Relaxed structures: Ta4Ir5

In Ta4Ir5, one Ir atom in 15 (next to 6 Ir and 6 Ta) was replaced by Cu, Pd or Ag. All runs used one cell of 27 atoms, in which the atoms and the lattice relaxed.

Ta4Ir5 (I4/mmm), relaxed in r2SCAN+rVV10:
{"group": "I4/mmm", "cell": {"a": 8.482, "c": 3.912}, "sites": [["Ir", "2a", 0, 0, 0], ["Ir", "8h", 0.1647, 0.1647, 0.5], ["Ta", "8i", 0, 0.3147, 0]]}

Ta4Ir5 (I4/mmm), relaxed in HSE06:
{"group": "I4/mmm", "cell": {"a": 8.479, "c": 3.918}, "sites": [["Ir", "2a", 0, 0, 0], ["Ir", "8h", 0.1646, 0.1646, 0.5], ["Ta", "8i", 0, 0.3139, 0]]}

Cu substituting for Ir (next to 6 Ir and 6 Ta) in Ta4Ir5 (I4/mmm), 1 in 15, relaxed in r2SCAN:
{"group": "Fmm2", "cell": {"a": 11.799, "b": 12.021, "c": 11.961}, "sites": [["Cu", "4a", 0, 0, 0.6621], ["Ir", "4a", 0, 0, 0.0014], ["Ir", "4a", 0, 0, 0.3362], ["Ir", "8c", 0, 0.1639, 0.4984], ["Ir", "8d", 0.1645, 0, 0.8353], ["Ir", "8d", 0.167, 0, 0.1662], ["Ir", "8d", 0.1679, 0, 0.4993], ["Ir", "16e", 0.1666, 0.1662, 0.0017], ["Ta", "8c", 0, 0.1588, 0.8409], ["Ta", "8c", 0, 0.1591, 0.1585], ["Ta", "16e", 0.1657, 0.1553, 0.6566], ["Ta", "16e", 0.1683, 0.1571, 0.3425]]}

Cu substituting for Ir (next to 6 Ir and 6 Ta) in Ta4Ir5 (I4/mmm), 1 in 15, relaxed in PBEsol:
{"group": "Fmm2", "cell": {"a": 11.719, "b": 11.979, "c": 11.925}, "sites": [["Cu", "4a", 0, 0, 0.6626], ["Ir", "4a", 0, 0, 0.0012], ["Ir", "4a", 0, 0, 0.3365], ["Ir", "8c", 0, 0.1639, 0.4981], ["Ir", "8d", 0.165, 0, 0.8357], ["Ir", "8d", 0.1671, 0, 0.1659], ["Ir", "8d", 0.1676, 0, 0.4994], ["Ir", "16e", 0.1667, 0.1658, 0.0016], ["Ta", "8c", 0, 0.1588, 0.8409], ["Ta", "8c", 0, 0.159, 0.1586], ["Ta", "16e", 0.1655, 0.156, 0.657], ["Ta", "16e", 0.1683, 0.1575, 0.3421]]}

Cu substituting for Ir (next to 6 Ir and 6 Ta) in Ta4Ir5 (I4/mmm), 1 in 15, relaxed in r2SCAN+rVV10:
{"group": "Fmm2", "cell": {"a": 11.755, "b": 11.99, "c": 11.932}, "sites": [["Cu", "4a", 0, 0, 0.6617], ["Ir", "4a", 0, 0, 0.0015], ["Ir", "4a", 0, 0, 0.3363], ["Ir", "8c", 0, 0.1637, 0.4984], ["Ir", "8d", 0.1646, 0, 0.8355], ["Ir", "8d", 0.1669, 0, 0.1661], ["Ir", "8d", 0.1679, 0, 0.4993], ["Ir", "16e", 0.1666, 0.1661, 0.0017], ["Ta", "8c", 0, 0.1587, 0.8408], ["Ta", "8c", 0, 0.1592, 0.1586], ["Ta", "16e", 0.1656, 0.1554, 0.6567], ["Ta", "16e", 0.1683, 0.1573, 0.3424]]}

Cu substituting for Ir (next to 6 Ir and 6 Ta) in Ta4Ir5 (I4/mmm), 1 in 15, relaxed in HSE06:
{"group": "Fmm2", "cell": {"a": 11.818, "b": 11.965, "c": 11.924}, "sites": [["Cu", "4a", 0, 0, 0.6603], ["Ir", "4a", 0, 0, 0.002], ["Ir", "4a", 0, 0, 0.3359], ["Ir", "8c", 0, 0.1644, 0.4963], ["Ir", "8d", 0.1642, 0, 0.8362], ["Ir", "8d", 0.1672, 0, 0.167], ["Ir", "8d", 0.1683, 0, 0.4992], ["Ir", "16e", 0.1666, 0.1664, 0.0025], ["Ta", "8c", 0, 0.1588, 0.8407], ["Ta", "8c", 0, 0.1596, 0.1587], ["Ta", "16e", 0.1652, 0.1545, 0.6559], ["Ta", "16e", 0.169, 0.1565, 0.3431]]}

Pd substituting for Ir (next to 6 Ir and 6 Ta) in Ta4Ir5 (I4/mmm), 1 in 15, relaxed in r2SCAN:
{"group": "Fmm2", "cell": {"a": 11.804, "b": 12.049, "c": 11.989}, "sites": [["Ir", "4a", 0, 0, 0], ["Ir", "4a", 0, 0, 0.3365], ["Ir", "8c", 0, 0.1645, 0.5], ["Ir", "8d", 0.1665, 0, 0.8354], ["Ir", "8d", "1/6", 0, 0.1652], ["Ir", "8d", 0.1679, 0, 0.4988], ["Ir", "16e", 0.1665, 0.1655, 0.0006], ["Pd", "4a", 0, 0, 0.6652], ["Ta", "8c", 0, 0.1586, 0.1579], ["Ta", "8c", 0, 0.1588, 0.8421], ["Ta", "16e", 0.1669, 0.1571, 0.3427], ["Ta", "16e", 0.1681, 0.1569, 0.6566]]}

Pd substituting for Ir (next to 6 Ir and 6 Ta) in Ta4Ir5 (I4/mmm), 1 in 15, relaxed in PBEsol:
{"group": "Fmm2", "cell": {"a": 11.73, "b": 12.006, "c": 11.947}, "sites": [["Ir", "4a", 0, 0, 0.0001], ["Ir", "4a", 0, 0, 0.3367], ["Ir", "8c", 0, 0.1643, 0.4997], ["Ir", "8d", 0.1667, 0, 0.8356], ["Ir", "8d", 0.1668, 0, 0.1651], ["Ir", "8d", 0.1677, 0, 0.499], ["Ir", "16e", 0.1666, 0.1652, 0.0005], ["Pd", "4a", 0, 0, 0.6652], ["Ta", "8c", 0, 0.1586, 0.1582], ["Ta", "8c", 0, 0.1589, 0.8419], ["Ta", "16e", 0.167, 0.1575, 0.3424], ["Ta", "16e", 0.1679, 0.1574, 0.657]]}

Pd substituting for Ir (next to 6 Ir and 6 Ta) in Ta4Ir5 (I4/mmm), 1 in 15, relaxed in r2SCAN+rVV10:
{"group": "Fmm2", "cell": {"a": 11.759, "b": 12.021, "c": 11.957}, "sites": [["Ir", "4a", 0, 0, 0.0001], ["Ir", "4a", 0, 0, 0.3366], ["Ir", "8c", 0, 0.1643, 0.4999], ["Ir", "8d", 0.1666, 0, 0.8355], ["Ir", "8d", 0.1667, 0, 0.1651], ["Ir", "8d", 0.1678, 0, 0.4989], ["Ir", "16e", 0.1665, 0.1654, 0.0005], ["Pd", "4a", 0, 0, 0.6651], ["Ta", "8c", 0, 0.1586, 0.158], ["Ta", "8c", 0, 0.1588, 0.842], ["Ta", "16e", 0.1669, 0.1573, 0.3426], ["Ta", "16e", 0.168, 0.157, 0.6567]]}

Pd substituting for Ir (next to 6 Ir and 6 Ta) in Ta4Ir5 (I4/mmm), 1 in 15, relaxed in HSE06:
{"group": "Fmm2", "cell": {"a": 11.81, "b": 11.996, "c": 11.953}, "sites": [["Ir", "4a", 0, 0, 0.0005], ["Ir", "4a", 0, 0, 0.3368], ["Ir", "8c", 0, 0.164, 0.5002], ["Ir", "8d", 0.1665, 0, 0.1656], ["Ir", "8d", 0.1667, 0, 0.8359], ["Ir", "8d", 0.1687, 0, 0.4984], ["Ir", "16e", 0.1664, 0.1659, 0.0005], ["Pd", "4a", 0, 0, 0.6647], ["Ta", "8c", 0, 0.158, 0.8417], ["Ta", "8c", 0, 0.159, 0.1576], ["Ta", "16e", 0.1666, 0.1569, 0.3434], ["Ta", "16e", 0.1684, 0.1559, 0.6559]]}

Ag substituting for Ir (next to 6 Ir and 6 Ta) in Ta4Ir5 (I4/mmm), 1 in 15, relaxed in r2SCAN:
{"group": "Fmm2", "cell": {"a": 11.833, "b": 12.07, "c": 11.991}, "sites": [["Ag", "4a", 0, 0, 0.665], ["Ir", "4a", 0, 0, 0.0005], ["Ir", "4a", 0, 0, 0.3367], ["Ir", "8c", 0, 0.1661, 0.4972], ["Ir", "8d", 0.1662, 0, 0.8364], ["Ir", "8d", 0.1671, 0, 0.1661], ["Ir", "8d", 0.1689, 0, 0.4986], ["Ir", "16e", 0.1665, 0.1655, 0.0009], ["Ta", "8c", 0, 0.1588, 0.1582], ["Ta", "8c", 0, 0.1606, 0.8426], ["Ta", "16e", 0.168, 0.1566, 0.3427], ["Ta", "16e", 0.1692, 0.158, 0.6563]]}

Ag substituting for Ir (next to 6 Ir and 6 Ta) in Ta4Ir5 (I4/mmm), 1 in 15, relaxed in PBEsol:
{"group": "Fmm2", "cell": {"a": 11.757, "b": 12.027, "c": 11.95}, "sites": [["Ag", "4a", 0, 0, 0.6655], ["Ir", "4a", 0, 0, 0.0004], ["Ir", "4a", 0, 0, 0.3369], ["Ir", "8c", 0, 0.166, 0.497], ["Ir", "8d", 0.1666, 0, 0.8367], ["Ir", "8d", 0.1673, 0, 0.1657], ["Ir", "8d", 0.1685, 0, 0.4987], ["Ir", "16e", 0.1666, 0.1651, 0.0008], ["Ta", "8c", 0, 0.1585, 0.1584], ["Ta", "8c", 0, 0.1607, 0.8425], ["Ta", "16e", 0.168, 0.157, 0.3422], ["Ta", "16e", 0.1688, 0.1586, 0.6567]]}

Ag substituting for Ir (next to 6 Ir and 6 Ta) in Ta4Ir5 (I4/mmm), 1 in 15, relaxed in r2SCAN+rVV10:
{"group": "Fmm2", "cell": {"a": 11.787, "b": 12.04, "c": 11.961}, "sites": [["Ag", "4a", 0, 0, 0.665], ["Ir", "4a", 0, 0, 0.0006], ["Ir", "4a", 0, 0, 0.3367], ["Ir", "8c", 0, 0.1659, 0.4973], ["Ir", "8d", 0.1662, 0, 0.8366], ["Ir", "8d", 0.1672, 0, 0.166], ["Ir", "8d", 0.1688, 0, 0.4986], ["Ir", "16e", 0.1665, 0.1653, 0.0008], ["Ta", "8c", 0, 0.1588, 0.1583], ["Ta", "8c", 0, 0.1606, 0.8424], ["Ta", "16e", 0.168, 0.1567, 0.3425], ["Ta", "16e", 0.169, 0.1581, 0.6565]]}

Ag substituting for Ir (next to 6 Ir and 6 Ta) in Ta4Ir5 (I4/mmm), 1 in 15, relaxed in HSE06:
{"group": "Fmm2", "cell": {"a": 11.848, "b": 12.014, "c": 11.953}, "sites": [["Ag", "4a", 0, 0, 0.6638], ["Ir", "4a", 0, 0, 0.0012], ["Ir", "4a", 0, 0, 0.3365], ["Ir", "8c", 0, 0.1661, 0.496], ["Ir", "8d", 0.1659, 0, 0.8371], ["Ir", "8d", 0.1672, 0, 0.1667], ["Ir", "8d", 0.1695, 0, 0.4983], ["Ir", "16e", 0.1665, 0.1658, 0.0014], ["Ta", "8c", 0, 0.1593, 0.1583], ["Ta", "8c", 0, 0.1603, 0.8421], ["Ta", "16e", 0.1683, 0.156, 0.3433], ["Ta", "16e", 0.169, 0.157, 0.6556]]}
